Relaxed structures: ZnSe

In ZnSe, a fraction x of the Se atoms was replaced by O. Every composition used one cell of 8 atoms with 4 of these sites, and the atoms and the lattice relaxed.

ZnSe (F-43m), relaxed in revPBE+D3(BJ) (CP2K):
{"group": "F-43m", "cell": {"a": 5.636}, "sites": [["Se", "4c", 0.25, 0.25, 0.25], ["Zn", "4a", 0, 0, 0]]}

Zn4Se3O (P-43m), relaxed in PBEsol (VASP):
{"group": "P-43m", "cell": {"a": 5.367}, "sites": [["O", "1a", 0, 0, 0], ["Se", "3c", 0, 0.5, 0.5], ["Zn", "4e", 0.2209, 0.2209, 0.7791]]}

Zn4Se3O (P-43m), relaxed in revPBE+D3(BJ) (CP2K):
{"group": "P-43m", "cell": {"a": 5.375}, "sites": [["O", "1a", 0, 0, 0], ["Se", "3c", 0, 0.5, 0.5], ["Zn", "4e", 0.221, 0.221, 0.779]]}

Zn2SeO (P-4m2), relaxed in PBEsol (VASP):
{"group": "P-4m2", "cell": {"a": 3.656, "c": 4.924}, "sites": [["O", "1a", 0, 0, 0], ["Se", "1c", 0.5, 0.5, 0.5], ["Zn", "2g", 0, 0.5, 0.1878]]}

Zn4SeO3 (P-43m), relaxed in PBEsol (VASP):
{"group": "P-43m", "cell": {"a": 4.823}, "sites": [["O", "3d", 0, 0, 0.5], ["Se", "1b", 0.5, 0.5, 0.5], ["Zn", "4e", 0.2219, 0.2219, 0.2219]]}

ZnO (F-43m), relaxed in revPBE+D3(BJ) (CP2K):
{"group": "F-43m", "cell": {"a": 4.592}, "sites": [["O", "4c", 0.25, 0.25, 0.25], ["Zn", "4a", 0, 0, 0]]}
